Computed properties of Ni2Cu4Sn7Sb (Pm)

This crystal was modelled from NiCu2Sn4 (R-3m) by replacing 12.5% of the Sn by Sb in an ordered pattern.

We optimised the atoms and lattice with plane-wave PBEsol in VASP, keeping the symmetry. For comparison we relaxed it with the machine-learned potential PET-OMat-S.

Computing times, on virtual CPUs of a shared Intel Xeon server
Method | k-points | One run
PBEsol (VASP) | 10×6×5 | not given
r2SCAN (VASP) | 10×6×5 | not given
PET-OMat-S | n/a | under 1 s on 1 CPU
PBEsol+DMFT (w2dynamics) | 8×6×4 | 16 min on 16 CPUs
One run is the wall time to compute the 14-atom cell from scratch, at fixed geometry with those k-points, plus any analysis of its bands, orbitals and charges, which differs between methods. DMFT's k-points and times are for primitive cells, which can have fewer atoms, and one run covers its bands and all the iterations of its loop.

The properties listed below are for a state with no moment on Ni. The density of states is a broadened average over interpolated bands, and can be 20% or more from the value at the Fermi level itself. The k-mesh alone changes the proportions of a cell here by 25.1%, so axial ratios and single lattice constants are uncertain by about that much.

Property | Method and value
Formation energy (eV/atom) | PBEsol gives −0.089, PET-OMat-S gives −0.051
Volume per atom (Å³) | PBEsol gives 19.25, PET-OMat-S gives 20.11
Bulk modulus (GPa) | PET-OMat-S gives 79
Density of states within 0.4 eV of E_F (states/eV per atom) | PBEsol gives 0.41

It has no band gap in PBEsol. Dynamical mean-field theory (PBEsol+DMFT in w2dynamics; U = 8.5 eV and J = 0.93 eV on Ni d; a static U of 2 eV on Sb p) describes the paramagnet at 600 K. Such results depend on U and J, and some true Mott insulators stay metals. The paramagnet is a Fermi liquid. It has a mass enhancement of 1.1 and no large unscreened d moment.

At 0 K, PET-OMat-S finds no imaginary vibration in a supercell of 28 atoms.

The crystal is monoclinic (Pm). Its primitive cell in fractional coordinates:
a, b, c = 4.199, 7.272, 9.15 Å; α, β, γ = 105.35°, 90°, 90°
Ni 0 0.9989 0.998
Ni 0.5 0.5005 0.0011
Cu 0 0.9092 0.718
Cu 0.5 0.4039 0.7226
Cu 0 0.0911 0.2788
Cu 0.5 0.5962 0.2817
Sb 0 0.8001 0.3997
Sn 0.5 0.2982 0.3936
Sn 0 0.2065 0.6031
Sn 0.5 0.6976 0.6084
Sn 0.5 0.1256 0.8762
Sn 0 0.6251 0.8775
Sn 0.5 0.8748 0.1198
Sn 0 0.3722 0.1214